Relaxed structures: La2CuO4

In La2CuO4, every Cu atom was replaced by Mn, Fe or Cd. Each began in the structure of La2CuO4, and the atoms and the lattice relaxed within its symmetry.

La2CuO4 (Cmce), relaxed in PBEsol (VASP):
{"group": "Cmce", "cell": {"a": 5.261, "b": 12.996, "c": 5.466}, "sites": [["Cu", "4a", 0, 0, 0], ["La", "8f", 0, 0.1387, 0.5135], ["O", "8e", 0.25, 0.0104, 0.25], ["O", "8f", 0, 0.1858, 0.9426]]}

La2FeO4 (I4/mmm), spin-polarized, unstable to distortion according to a learned potential, relaxed in PBEsol (VASP):
{"group": "I4/mmm", "cell": {"a": 3.756, "c": 12.876}, "sites": [["Fe", "2a", 0, 0, 0], ["La", "4e", 0, 0, 0.3605], ["O", "4c", 0, 0.5, 0], ["O", "4e", 0, 0, 0.1796]]}

La2CdO4 (Cmce), held on the lattice of La2CuO4, relaxed in PBEsol (VASP):
{"group": "Cmce", "cell": {"a": 5.261, "b": 12.996, "c": 5.466}, "sites": [["Cd", "4a", 0, 0, 0], ["La", "8f", 0, 0.1494, 0.5064], ["O", "8e", 0.25, 0.0565, 0.25], ["O", "8f", 0, 0.1839, 0.9235]]}
